Computed properties of SrMgTi2O6 (I-42m)

This crystal was built from SrTiO3 (I4/mcm) by replacing 50% of the Sr by Ca in an ordered pattern, then replacing Ca by Mg.

Method
The geometry is from PBEsol (VASP, 520 eV cutoff) under symmetry constraints. Values from the machine-learned potential MACE-MPA-0 follow a separate relaxation.

Computing times, on virtual CPUs of a shared server
Method | k-points | One run
PBEsol (VASP) | 7×7×7 | 2.6 min on 1 CPU
MACE-MPA-0 | n/a | under 1 s on 1 CPU
One run is the wall time to compute the 10-atom cell from scratch, at fixed geometry with those k-points, plus any analysis of its bands, orbitals and charges, which differs between methods.

A machine-learned potential finds that this structure, once disturbed, distorts and gains at least 56 meV per atom.

Properties
Band gap (eV): PBEsol gives 2.23
Formation energy (eV/atom): PBEsol gives −3.061, MACE-MPA-0 gives −3.074
Volume per atom (Å³): PBEsol gives 10.95, MACE-MPA-0 gives 11.37
Highest TO phonon at Γ (cm⁻¹): PBEsol gives 812, MACE-MPA-0 gives 797

In PBEsol the gap is direct; the valence edge is mainly O p; the conduction edge is mainly Ti d.

Stability
At 0 K, PBEsol finds it unstable, with imaginary vibration at the zone centre (down to 172i cm⁻¹).

Structure
data_SrMgTi2O6
_symmetry_space_group_name_H-M 'I-42m'
_symmetry_Int_Tables_number 121
_cell_length_a 5.322
_cell_length_b 5.322
_cell_length_c 7.728
_cell_angle_alpha 90
_cell_angle_beta 90
_cell_angle_gamma 90
loop_
_atom_site_label
_atom_site_fract_x
_atom_site_fract_y
_atom_site_fract_z
O1 0.3172 0.3172 0.2204
O2 0 0.5 0
Ti1 0 0.5 0.25
Mg1 0 0 0.5
Sr1 0 0 0

Mg has 4 O at 2.19 Å.